Relaxed structures: AuPt5

In AuPt5 at 16 GPa, every Pt atom was replaced by Ni, Pd or Ag. Each began in the structure of AuPt5, and the atoms and the lattice relaxed at 16 GPa within its symmetry.

AuPt5 (C2/m), at 16 GPa, relaxed in PBEsol:
{"group": "C2/m", "cell": {"a": 9.104, "b": 2.729, "c": 7.768, "beta": 115.16}, "sites": [["Au", "2a", 0, 0, 0], ["Pt", "2c", 0, 0, 0.5], ["Pt", "4i", 0.1659, 0.5, 0.3362], ["Pt", "4i", 0.1682, 0.5, 0.8307]]}

AuNi5 (C2/m), at 16 GPa, spin-polarized, relaxed in PBEsol:
{"group": "C2/m", "cell": {"a": 8.164, "b": 2.544, "c": 6.877, "beta": 114.04}, "sites": [["Au", "2a", 0, 0, 0], ["Ni", "2c", 0, 0, 0.5], ["Ni", "4i", 0.1655, 0.5, 0.8137], ["Ni", "4i", 0.1698, 0.5, 0.3487]]}

AuPd5 (C2/m), at 16 GPa, relaxed in PBEsol:
{"group": "C2/m", "cell": {"a": 8.976, "b": 2.703, "c": 7.64, "beta": 115.21}, "sites": [["Au", "2a", 0, 0, 0], ["Pd", "2c", 0, 0, 0.5], ["Pd", "4i", 0.1669, 0.5, 0.8299], ["Pd", "4i", 0.1672, 0.5, 0.337]]}

AuAg5 (C2/m), at 16 GPa, relaxed in PBEsol:
{"group": "C2/m", "cell": {"a": 9.229, "b": 2.768, "c": 7.874, "beta": 115.21}, "sites": [["Ag", "2c", 0, 0, 0.5], ["Ag", "4i", 0.1664, 0.5, 0.832], ["Ag", "4i", 0.1675, 0.5, 0.3348], ["Au", "2a", 0, 0, 0]]}
